NbMn4Ni4As4 (I4/m)

The starting structure is that of Nb5Ni4P4 (I4/m), with the Nb on one of its sites replaced by Mn, and P replaced by As.

VASP relaxed the atoms and the lattice in PBE, with PBE PAW potentials (Mn_pv, Ni_pv, As, Nb_pv), a 520 eV cutoff, Gaussian smearing of 0.1 eV and 8×8×8 k-points along the computed cell's own vectors. The spins are collinear and spin–orbit coupling is left out, so no moment has an orbital part. An atom's moment is the part within a sphere round it, so the atoms' moments needn't add up to the cell's. In a test, such moments on V to Ni lay typically 0.2 to 0.4 μB from measured ordered moments. In a test, a search of spin orders like the one below ended with antiparallel spins for three in four known antiferromagnets, and with parallel ones for seven in eight ferromagnets.

Computing times, on virtual CPUs of a shared server
Method | k-points | Work | Runs | Total CPU time
PBE (VASP) | 8×8×8 | 1 cell of 13 atoms, relaxed | 7 | 8.7 h
A total includes any relaxation, mostly from another method's geometry, and further runs for band edges, spin states, other properties or references, whose cells and meshes can differ.

The PBE formation energy is against the pure elements, each relaxed by the same method, and has no fitted corrections. In a test on known compounds, such values lay typically 0.05 eV per atom from measured enthalpies, and over 0.18 in one case of ten. It doesn't show whether the crystal is stable against other compounds.

Property | Method and value
Net spin moment of the 13-atom cell | PBE gives 12.84 μB
Formation energy | PBE gives −0.220 eV/atom
Volume | PBE gives 13.80 Å³ per atom

In PBE the state given has parallel spins, and no gap or one of under 0.1 eV. Its spins started with sizes of 4 μB on Mn and 1.5 μB on Ni. The crystal was first relaxed from a start with parallel spins, and two other patterns of signs were then tried at that geometry. The first state is the one given. The nearest other had antiparallel spins that cancel, and lay 22 meV per atom of Mn above it. An order that wasn't tried may lie lower. The relaxation kept the symmetry of the atoms and their starting spins. Any distortions of under 0.02 Å were then averaged out.

The crystal is tetragonal, I4/m (No. 87), with a = 10.043 Å, c = 3.557 Å. These and the sites are of the conventional cell, and the computed one has 13 atoms.

Element | Site | Position | Spin moment in PBE (μB)
Mn | 8h | 0.2083, 0.1246, 0 | 3.22
Ni | 8h | 0.0859, 0.3987, 0 | 0.11
As | 8h | 0.4311, 0.2517, 0 | −0.06
Nb | 2b | 0, 0, 1/2 | −0.32